Relaxed structures: TaZn2

Biaxial strain was applied to TaZn2 in the (0001) plane. Positive strain is tensile. The atoms and the rest of the lattice relaxed, so that the only stress is the imposed one.

TaZn2 (P63/mmc), -1% biaxial strain in the (0001) plane, relaxed in PBE (VASP):
{"group": "P6_3/mmc", "cell": {"a": 5.01, "c": 8.161}, "sites": [["Ta", "4f", "1/3", "2/3", 0.0679], ["Zn", "2a", 0, 0, 0], ["Zn", "6h", 0.1722, 0.3444, 0.75]]}

TaZn2 (P63/mmc), +1% biaxial strain in the (0001) plane, relaxed in PBE (VASP):
{"group": "P6_3/mmc", "cell": {"a": 5.111, "c": 8.054}, "sites": [["Ta", "4f", "1/3", "2/3", 0.0691], ["Zn", "2a", 0, 0, 0], ["Zn", "6h", 0.1731, 0.3462, 0.75]]}

TaZn2 (P63/mmc), +2% biaxial strain in the (0001) plane, relaxed in PBE (VASP):
{"group": "P6_3/mmc", "cell": {"a": 5.161, "c": 8.006}, "sites": [["Ta", "4f", "1/3", "2/3", 0.0697], ["Zn", "2a", 0, 0, 0], ["Zn", "6h", 0.1736, 0.3472, 0.75]]}

TaZn2 (P63/mmc), +2% biaxial strain in the (0001) plane, other dimensions held, relaxed in PBE (VASP):
{"group": "P6_3/mmc", "cell": {"a": 5.161, "c": 8.105}, "sites": [["Ta", "4f", "1/3", "2/3", 0.0697], ["Zn", "2a", 0, 0, 0], ["Zn", "6h", 0.1734, 0.3467, 0.75]]}
